Relaxed structures: HfTiO4

Films of HfTiO4 were cut with (001) or (010) faces. Each has the bulk's composition, and bare surfaces. Indices refer to the conventional cell of the ordered crystal (P21/c). On the tetragonal axes of the simpler crystal in which Ti and Hf aren't told apart, (001) is of the type {101} and (010) is of the type {100}. The in-plane lattice was held at the bulk's, and all atoms relaxed.

The (010) surface of HfTiO4 (P21/c), 9.5 Å film, relaxed in PBE (Quantum ESPRESSO):
24
Lattice="5.6751 0.0039 0 -2.2565 5.188 0 0 0 22.0848" pbc="T T F"
O 1.433 1.057 6.467
O 3.197 3.384 6.478
Ti 1.946 2.507 7.458
Hf -2.155 5.108 7.466
O 1.656 4.421 8.196
O -0.007 1.872 8.388
O 2.931 1.844 8.88
O -1.116 4.369 8.966
Ti -0.951 2.508 9.815
Hf 0.643 5.145 9.816
O 4.55 0.819 10.72
O 0.456 3.301 10.761
O 3.293 3.303 11.324
O 1.712 0.817 11.365
Ti 1.886 2.51 12.27
Hf -2.195 5.143 12.269
O 1.721 4.371 13.119
O 0.093 1.842 13.204
O 2.83 1.874 13.697
O -1.182 4.419 13.889
Ti -0.892 2.505 14.627
Hf 0.683 5.11 14.619
O 4.27 1.059 15.618
O 0.359 3.382 15.607
